Crystal record: Na6S2Se (I4/mmm)

Na6S2Se was built from Li6S2Se (I4/mmm) by replacing Li by Na.

PBEsol: plane-wave DFT (VASP), gave the structure
HSE06: hybrid DFT (VASP), at the PBEsol geometry

Computing times, on virtual CPUs of a shared Intel Xeon server
Method | k-points | One run
PBEsol (VASP) | 6×6×6 | 2.1 min on 1 CPU
r2SCAN (VASP) | 6×6×6 | 4.2 min on 1 CPU
mTASK (VASP) | 6×6×6 | 19 min on 1 CPU
DD-RSH-CAM (VASP) | 3×3×3 | 5.2 min on 2 CPUs
HSE06 (VASP) | 3×3×3 | 5.4 min on 2 CPUs
One run is the wall time to compute the 9-atom cell from scratch, at fixed geometry with those k-points, plus any analysis of its bands, orbitals and charges, which differs between methods. One run of DD-RSH-CAM (VASP) leaves out the run for its permittivity.

The formation energy's elemental references include the S8 molecule. For the thermal conductivity, force constants were fitted to randomly displaced supercells, with k-meshes of their own, for the phonons' Boltzmann equation with three-phonon, four-phonon and isotope scattering. The crystal is perfect, ordered and at its 0 K volume, and conduction and scattering by electrons are left out. With r2SCAN or PBEsol, half of about 90 measured crystals came within a fifth and nine in ten within a factor of 2, not counting the softest and most anharmonic, for which no value is given. Heat that tunnels between modes is added, by Wigner's formula. Where no program gave Born charges under r2SCAN, PBEsol's were used, which in eleven tests changed a value by up to 4%. A random alloy can conduct several times less than an ordered one, and tens of times less if its masses differ widely. A learned potential lacks long-range dipole forces, and is typically 10 to 25% from DFT.

Property | Method and value
Band gap (eV) | PBEsol gives 2.21, HSE06 gives 3.28
Formation energy (eV/atom) | PBEsol gives −1.055
Volume per atom (Å³) | PBEsol gives 23.93
Mean lattice thermal conductivity at 300 K (W/(m K)) | PBEsol gives 3.15

In PBEsol the gap is direct; the valence edge is mainly Se p and S p; the conduction edge is mainly Na s and S s. mTASK in the program VASP disagrees on the band gap, giving 5.94 eV. The hybrid DD-RSH-CAM in the program VASP disagrees on the band gap, giving 4.32 eV.

At 0 K, PBEsol finds no imaginary vibration at the zone centre.

data_Na6S2Se
_symmetry_space_group_name_H-M 'I4/mmm'
_symmetry_Int_Tables_number 139
_cell_length_a 4.663
_cell_length_b 4.663
_cell_length_c 19.817
_cell_angle_alpha 90
_cell_angle_beta 90
_cell_angle_gamma 90
loop_
_atom_site_label
_atom_site_fract_x
_atom_site_fract_y
_atom_site_fract_z
Na1 0 0.5 0.25
Na2 0 0.5 0.0868
S1 0 0 0.3314
Se1 0 0 0